Relaxed structures: MgCdZn2O4

In MgCdZn2O4, every Cd atom was replaced by Ge, Sn or Hg. Each began in the structure of MgCdZn2O4, and the atoms and the lattice relaxed within its symmetry.

MgCdZn2O4 (P3m1), relaxed in PBE (VASP):
{"group": "P3m1", "cell": {"a": 3.363, "c": 10.96}, "sites": [["Cd", "1a", 0, 0, 0.2554], ["Mg", "1a", 0, 0, 0.7482], ["O", "1a", 0, 0, 0.4608], ["O", "1a", 0, 0, 0.9296], ["O", "1c", "2/3", "1/3", 0.167], ["O", "1c", "2/3", "1/3", 0.6977], ["Zn", "1c", "2/3", "1/3", 0.5157], ["Zn", "1c", "2/3", "1/3", 0.9862]]}

MgCdZn2O4 (P3m1), relaxed in LDA (GPAW):
{"group": "P3m1", "cell": {"a": 3.257, "c": 10.664}, "sites": [["Cd", "1a", 0, 0, 0.2566], ["Mg", "1a", 0, 0, 0.7485], ["O", "1a", 0, 0, 0.4604], ["O", "1a", 0, 0, 0.9316], ["O", "1c", "2/3", "1/3", 0.1664], ["O", "1c", "2/3", "1/3", 0.6955], ["Zn", "1c", "2/3", "1/3", 0.5145], ["Zn", "1c", "2/3", "1/3", 0.9871]]}

MgCdZn2O4 (P3m1), relaxed in PBEsol (SIESTA):
{"group": "P3m1", "cell": {"a": 3.315, "c": 10.771}, "sites": [["Cd", "1a", 0, 0, 0.2559], ["Mg", "1a", 0, 0, 0.7478], ["O", "1a", 0, 0, 0.4601], ["O", "1a", 0, 0, 0.9321], ["O", "1c", "2/3", "1/3", 0.1679], ["O", "1c", "2/3", "1/3", 0.6961], ["Zn", "1c", "2/3", "1/3", 0.5137], ["Zn", "1c", "2/3", "1/3", 0.9869]]}

MgGeZn2O4 (P3m1), unstable to distortion according to a learned potential, relaxed in LDA (GPAW):
{"group": "P3m1", "cell": {"a": 3.221, "c": 10.87}, "sites": [["Ge", "1a", 0, 0, 0.2532], ["Mg", "1a", 0, 0, 0.7454], ["O", "1a", 0, 0, 0.4739], ["O", "1a", 0, 0, 0.9291], ["O", "1c", "2/3", "1/3", 0.1606], ["O", "1c", "2/3", "1/3", 0.7011], ["Zn", "1c", "2/3", "1/3", 0.5198], ["Zn", "1c", "2/3", "1/3", 0.9775]]}

MgSnZn2O4 (P3m1), unstable to distortion according to a learned potential, relaxed in PBE (VASP):
{"group": "P3m1", "cell": {"a": 3.351, "c": 11.405}, "sites": [["Mg", "1a", 0, 0, 0.7446], ["O", "1a", 0, 0, 0.4848], ["O", "1a", 0, 0, 0.9239], ["O", "1c", "2/3", "1/3", 0.1503], ["O", "1c", "2/3", "1/3", 0.707], ["Sn", "1a", 0, 0, 0.2544], ["Zn", "1c", "2/3", "1/3", 0.5275], ["Zn", "1c", "2/3", "1/3", 0.9682]]}

MgSnZn2O4 (P3m1), unstable to distortion according to a learned potential, relaxed in LDA (GPAW):
{"group": "P3m1", "cell": {"a": 3.247, "c": 11.079}, "sites": [["Mg", "1a", 0, 0, 0.7449], ["O", "1a", 0, 0, 0.4839], ["O", "1a", 0, 0, 0.9253], ["O", "1c", "2/3", "1/3", 0.1494], ["O", "1c", "2/3", "1/3", 0.704], ["Sn", "1a", 0, 0, 0.2569], ["Zn", "1c", "2/3", "1/3", 0.526], ["Zn", "1c", "2/3", "1/3", 0.9701]]}

MgHgZn2O4 (P3m1), relaxed in LDA (GPAW):
{"group": "P3m1", "cell": {"a": 3.235, "c": 10.983}, "sites": [["Hg", "1a", 0, 0, 0.2646], ["Mg", "1a", 0, 0, 0.7493], ["O", "1a", 0, 0, 0.4661], ["O", "1a", 0, 0, 0.9263], ["O", "1c", "2/3", "1/3", 0.1558], ["O", "1c", "2/3", "1/3", 0.695], ["Zn", "1c", "2/3", "1/3", 0.5198], ["Zn", "1c", "2/3", "1/3", 0.9837]]}

MgHgZn2O4 (P3m1), relaxed in PBEsol (SIESTA):
{"group": "P3m1", "cell": {"a": 3.276, "c": 11.104}, "sites": [["Hg", "1a", 0, 0, 0.2642], ["Mg", "1a", 0, 0, 0.7493], ["O", "1a", 0, 0, 0.4639], ["O", "1a", 0, 0, 0.9271], ["O", "1c", "2/3", "1/3", 0.1579], ["O", "1c", "2/3", "1/3", 0.6947], ["Zn", "1c", "2/3", "1/3", 0.5187], ["Zn", "1c", "2/3", "1/3", 0.9848]]}

MgGeZn2O4 (P3m1), held on the lattice of MgCdZn2O4, relaxed in PBE (VASP):
{"group": "P3m1", "cell": {"a": 3.363, "c": 10.96}, "sites": [["Ge", "1a", 0, 0, 0.2489], ["Mg", "1a", 0, 0, 0.7433], ["O", "1a", 0, 0, 0.4768], ["O", "1a", 0, 0, 0.9292], ["O", "1c", "2/3", "1/3", 0.1634], ["O", "1c", "2/3", "1/3", 0.7058], ["Zn", "1c", "2/3", "1/3", 0.5197], ["Zn", "1c", "2/3", "1/3", 0.9736]]}

MgGeZn2O4 (P3m1), held on the lattice of MgCdZn2O4, relaxed in LDA (GPAW):
{"group": "P3m1", "cell": {"a": 3.257, "c": 10.664}, "sites": [["Ge", "1a", 0, 0, 0.2512], ["Mg", "1a", 0, 0, 0.7433], ["O", "1a", 0, 0, 0.478], ["O", "1a", 0, 0, 0.9303], ["O", "1c", "2/3", "1/3", 0.1611], ["O", "1c", "2/3", "1/3", 0.7038], ["Zn", "1c", "2/3", "1/3", 0.5191], ["Zn", "1c", "2/3", "1/3", 0.9739]]}
